Relaxed structures: ZrMnAu

Biaxial strain was applied to ZrMnAu in the (010) plane. Positive strain is tensile. Indices refer to the conventional cell of the ordered crystal (C2/m). The atoms and the rest of the lattice relaxed, so that the only stress is the imposed one.

ZrMnAu (C2/m), -1% biaxial strain in the (010) plane, spin-polarized, relaxed in PBEsol (VASP):
{"group": "C2/m", "cell": {"a": 10.81, "b": 3.081, "c": 6.561, "beta": 110.18}, "sites": [["Au", "4i", 0.0308, 0, 0.7356], ["Mn", "4i", 0.165, 0.5, 0.5486], ["Zr", "4i", 0.1637, 0.5, 0.12]]}

ZrMnAu (C2/m), -2% biaxial strain in the (010) plane, spin-polarized, relaxed in PBEsol (VASP):
{"group": "C2/m", "cell": {"a": 10.701, "b": 3.137, "c": 6.495, "beta": 110.18}, "sites": [["Au", "4i", 0.0281, 0, 0.7343], ["Mn", "4i", 0.1659, 0.5, 0.552], ["Zr", "4i", 0.1639, 0.5, 0.1168]]}

ZrMnAu (C2/m), -3% biaxial strain in the (010) plane, spin-polarized, relaxed in PBEsol (VASP):
{"group": "C2/m", "cell": {"a": 10.591, "b": 3.196, "c": 6.428, "beta": 110.18}, "sites": [["Au", "4i", 0.0254, 0, 0.7334], ["Mn", "4i", 0.1666, 0.5, 0.5553], ["Zr", "4i", 0.1642, 0.5, 0.1143]]}

ZrMnAu (C2/m), -3% biaxial strain in the (010) plane, other dimensions held, spin-polarized, relaxed in PBEsol (VASP):
{"group": "C2/m", "cell": {"a": 10.591, "b": 3.032, "c": 6.428, "beta": 110.18}, "sites": [["Au", "4i", 0.0314, 0, 0.7357], ["Mn", "4i", 0.1653, 0.5, 0.5467], ["Zr", "4i", 0.1647, 0.5, 0.1226]]}
